Crystal record: NaTlZnS2 (C2/m)

This crystal was modelled from NaTlCdTe2 (C2/m) by replacing Te by S, then replacing Cd by Zn.

r2SCAN: meta-GGA DFT (our DFT code), gave the structure
G0W0@HSE06: many-body GW (VASP), at the r2SCAN geometry
PBEsol: plane-wave DFT (our DFT code), relaxed for itself

Computing times, on virtual CPUs of a shared AMD EPYC server
Method | k-points | One run
r2SCAN (our DFT code) | 6×6×6 | 95 s on 1 CPU
PBEsol (our DFT code) | 6×6×6 | 56 s on 1 CPU
r2SCAN+SOC (our DFT code) | 6×6×6 | 1.7 min on 2 CPUs
HSE06 (our DFT code) | 4×4×4 | 67 s on 2 CPUs
G0W0@HSE06 (VASP) | 2×2×2 | not given
evGW0@PBEsol (VASP) | 2×2×2 | not given
One run is the wall time to compute the 10-atom cell from scratch, at fixed geometry with those k-points, plus any analysis of its bands, orbitals and charges, which differs between methods.

The G0W0@HSE06 gap is rough, as its basis and k-mesh aren't fully converged. Spin-orbit coupling is left out of the properties listed below, though the crystal holds Tl. The formation energy's elemental references include the S8 molecule.

The crystal is monoclinic (C2/m). Its primitive cell in fractional coordinates:
a, b, c = 3.985, 8.816, 9.011 Å; α, β, γ = 52.65°, 102.78°, 103.06°
Na 0.9143 0.0524 0.7763
Na 0.0857 0.9476 0.2237
Zn 0.5499 0.3931 0.7067
Zn 0.4501 0.6069 0.2933
S 0.9054 0.6964 0.1144
S 0.0946 0.3036 0.8856
S 0.6047 0.7335 0.4759
S 0.3953 0.2665 0.5241
Tl 0.7742 0.2884 0.2601
Tl 0.2258 0.7116 0.7399

Property | r2SCAN | G0W0@HSE06 | PBEsol
Band gap (eV) | 1.65 | 2.45 | 1.23
Formation energy (eV/atom) | −0.889 | n/a | −0.718
Volume per atom (Å³) | 24.37 | n/a | 23.37
Mean static permittivity | 11.4 | n/a | 13.4

In r2SCAN the gap is indirect; the valence edge is mainly S p. The self-consistent evGW0@PBEsol in the program VASP gives a band gap of 2.25 eV. The hybrid DD-r2SCANH+SOC in our DFT code has no result, as it needs a permittivity, and no sound one was reached.

At 0 K, r2SCAN finds no imaginary vibration at the zone centre.